Relaxed structures: SnGeSi2O8

Biaxial strain was applied to SnGeSi2O8 in the (001) plane. Positive strain is tensile. Indices refer to the conventional cell of the ordered crystal (C2). The atoms and the rest of the lattice relaxed, so that the only stress is the imposed one.

SnGeSi2O8 (C2), +1.2% biaxial strain in the (001) plane, relaxed in PBEsol (VASP):
{"group": "C2", "cell": {"a": 7.222, "b": 7.207, "c": 7.23, "beta": 90.04}, "sites": [["Ge", "2b", 0, 0.816, 0.5], ["O", "4c", 0.0461, 0.3227, 0.7714], ["O", "4c", 0.0607, 0.6846, 0.6929], ["O", "4c", 0.1818, 0.9623, 0.4383], ["O", "4c", 0.2058, 0.028, 0.0659], ["Si", "4c", 0.1836, 0.4996, 0.7388], ["Sn", "2a", 0, 0.1897, 0]]}

SnGeSi2O8 (C2), +2.4% biaxial strain in the (001) plane, relaxed in PBEsol (VASP):
{"group": "C2", "cell": {"a": 7.308, "b": 7.293, "c": 7.21, "beta": 90.09}, "sites": [["Ge", "2b", 0, 0.8129, 0.5], ["O", "4c", 0.0503, 0.3259, 0.7735], ["O", "4c", 0.0662, 0.682, 0.6906], ["O", "4c", 0.1781, 0.9584, 0.4359], ["O", "4c", 0.2031, 0.0317, 0.0657], ["Si", "4c", 0.1872, 0.4996, 0.7393], ["Sn", "2a", 0, 0.1918, 0]]}

SnGeSi2O8 (C2), +3.6% biaxial strain in the (001) plane, relaxed in PBEsol (VASP) (doubtful):
{"group": "C2", "cell": {"a": 7.393, "b": 7.378, "c": 7.189, "beta": 90.15}, "sites": [["Ge", "2b", 0, 0.8098, 0.5], ["O", "4c", 0.0545, 0.3291, 0.7758], ["O", "4c", 0.0717, 0.6794, 0.688], ["O", "4c", 0.1744, 0.9545, 0.4331], ["O", "4c", 0.2005, 0.0355, 0.0653], ["Si", "4c", 0.1908, 0.4996, 0.7399], ["Sn", "2a", 0, 0.1941, 0]]}

SnGeSi2O8 (C2), +3.6% biaxial strain in the (001) plane, other dimensions held, relaxed in PBEsol (VASP):
{"group": "C2", "cell": {"a": 7.393, "b": 7.378, "c": 7.249, "beta": 90.01}, "sites": [["Ge", "2b", 0, 0.1915, 0.5], ["O", "4c", 0.0556, 0.6705, 0.2226], ["O", "4c", 0.0723, 0.3213, 0.3135], ["O", "4c", 0.1738, 0.0468, 0.5679], ["O", "4c", 0.1999, 0.963, 0.9326], ["Si", "4c", 0.1918, 0.5003, 0.2602], ["Sn", "2a", 0, 0.8049, 0]]}
